Relaxed structures: GaAlO3

A uniaxial stress strained GaAlO3 along [001]. Positive strain is tensile. Indices refer to the conventional cell of the ordered crystal (Cm). The atoms and the rest of the lattice relaxed, so that the only stress is the imposed one.

GaAlO3 (Cm), -2% uniaxial strain along [001], relaxed in PBEsol (VASP):
{"group": "Cm", "cell": {"a": 12.192, "b": 2.982, "c": 5.608, "beta": 103.1}, "sites": [["Al", "2a", 0.3405, 0, 0.6865], ["Al", "2a", 0.4106, 0.5, 0.2057], ["Ga", "2a", 0.085, 0, 0.7914], ["Ga", "2a", 0.1589, 0.5, 0.3163], ["O", "2a", 0.1665, 0, 0.1059], ["O", "2a", 0.178, 0, 0.571], ["O", "2a", 0.3301, 0.5, 0.4386], ["O", "2a", 0.3405, 0.5, 0.8936], ["O", "2a", 0.4928, 0, 0.2533], ["O", "2a", 0.497, 0, 0.7377]]}

GaAlO3 (Cm), -1% uniaxial strain along [001], relaxed in PBEsol (VASP):
{"group": "Cm", "cell": {"a": 12.129, "b": 2.982, "c": 5.665, "beta": 103.47}, "sites": [["Al", "2a", 0.341, 0, 0.6858], ["Al", "2a", 0.4088, 0.5, 0.2041], ["Ga", "2a", 0.0869, 0, 0.7931], ["Ga", "2a", 0.1582, 0.5, 0.3168], ["O", "2a", 0.167, 0, 0.1079], ["O", "2a", 0.1777, 0, 0.5701], ["O", "2a", 0.3304, 0.5, 0.4392], ["O", "2a", 0.3401, 0.5, 0.8919], ["O", "2a", 0.4916, 0, 0.2525], ["O", "2a", 0.4982, 0, 0.7386]]}

GaAlO3 (Cm), +1% uniaxial strain along [001], relaxed in PBEsol (VASP):
{"group": "Cm", "cell": {"a": 12.0, "b": 2.983, "c": 5.78, "beta": 104.15}, "sites": [["Al", "2a", 0.0947, 0, 0.7989], ["Al", "2a", 0.1581, 0.5, 0.3152], ["Ga", "2a", 0.3429, 0, 0.6823], ["Ga", "2a", 0.4095, 0.5, 0.2037], ["O", "2a", 0.0107, 0.5, 0.7494], ["O", "2a", 0.1607, 0, 0.111], ["O", "2a", 0.1691, 0, 0.5596], ["O", "2a", 0.3231, 0.5, 0.4319], ["O", "2a", 0.3318, 0.5, 0.8889], ["O", "2a", 0.4995, 0, 0.2592]]}

GaAlO3 (Cm), +2% uniaxial strain along [001], relaxed in PBEsol (VASP):
{"group": "Cm", "cell": {"a": 11.934, "b": 2.983, "c": 5.837, "beta": 104.47}, "sites": [["Al", "2a", 0.0965, 0, 0.8004], ["Al", "2a", 0.1577, 0.5, 0.3156], ["Ga", "2a", 0.3434, 0, 0.6819], ["Ga", "2a", 0.4076, 0.5, 0.2021], ["O", "2a", 0.0119, 0.5, 0.7505], ["O", "2a", 0.1612, 0, 0.1123], ["O", "2a", 0.1687, 0, 0.5588], ["O", "2a", 0.3236, 0.5, 0.4329], ["O", "2a", 0.3309, 0.5, 0.8875], ["O", "2a", 0.4983, 0, 0.258]]}

GaAlO3 (Cm), +2% uniaxial strain along [001], other dimensions held, relaxed in PBEsol (VASP):
{"group": "Cm", "cell": {"a": 12.08, "b": 2.983, "c": 5.837, "beta": 104.08}, "sites": [["Al", "2a", 0.0948, 0, 0.7995], ["Al", "2a", 0.1576, 0.5, 0.3156], ["Ga", "2a", 0.3432, 0, 0.6815], ["Ga", "2a", 0.4092, 0.5, 0.2031], ["O", "2a", 0.011, 0.5, 0.749], ["O", "2a", 0.1594, 0, 0.111], ["O", "2a", 0.1694, 0, 0.5608], ["O", "2a", 0.3227, 0.5, 0.4306], ["O", "2a", 0.3334, 0.5, 0.8887], ["O", "2a", 0.4992, 0, 0.2603]]}
